Crystal record: ZnAgZr4 (Cmmm)

ZnAgZr4 was derived from CuZr2 (I4/mmm) by replacing Cu by Zn, then replacing 50% of the Zn by Ag in an ordered pattern.

Method
We optimised the atoms and lattice with plane-wave PBE in VASP, keeping the symmetry. We then ran r2SCAN (GPAW) on the result. For comparison we relaxed it with the machine-learned potential PET-OMAD-S.

Computing times, on virtual CPUs of a shared server
Method | k-points | One run
PBE (VASP) | 9×9×9 | not given
r2SCAN (GPAW) | 9×9×9 | 6.3 min on 8 CPUs
PET-OMAD-S | n/a | under 1 s on 1 CPU
One run is the wall time to compute the 6-atom cell from scratch, at fixed geometry with those k-points, plus any analysis of its bands, orbitals and charges, which differs between methods.

The density of states is a broadened average over interpolated bands, and can be 20% or more from the value at the Fermi level itself.

Structure
The crystal is orthorhombic (Cmmm). Its primitive cell in extended XYZ format, in Å:
6
Lattice="-3.252 3.252 0 -3.2408 -3.2408 0 1.6204 1.6204 5.9949" pbc="T T T"
Ag 0 0 0
Zn -3.246 0.006 0
Zr 0 0 4.068
Zr -3.246 0.006 4.077
Zr -1.626 1.626 1.918
Zr -1.62 -1.62 1.927

Properties
Property | PBE | PET-OMAD-S | r2SCAN
Formation energy (eV/atom) | −0.130 | −0.143 | n/a
Volume per atom (Å³) | 21.06 | 20.13 | n/a
Bulk modulus (GPa) | n/a | 97 | n/a
Density of states within 0.4 eV of E_F (states/eV per atom) | 0.92 | n/a | 0.82

It has no band gap in PBE, and the states at the Fermi level are mainly Zr d.

Stability
At 0 K, PET-OMAD-S finds a vibration that is very soft or unstable. Its PBE energy of mixing from ZnZr2 and AgZr2 in the I4/mmm structure is +15 meV/atom.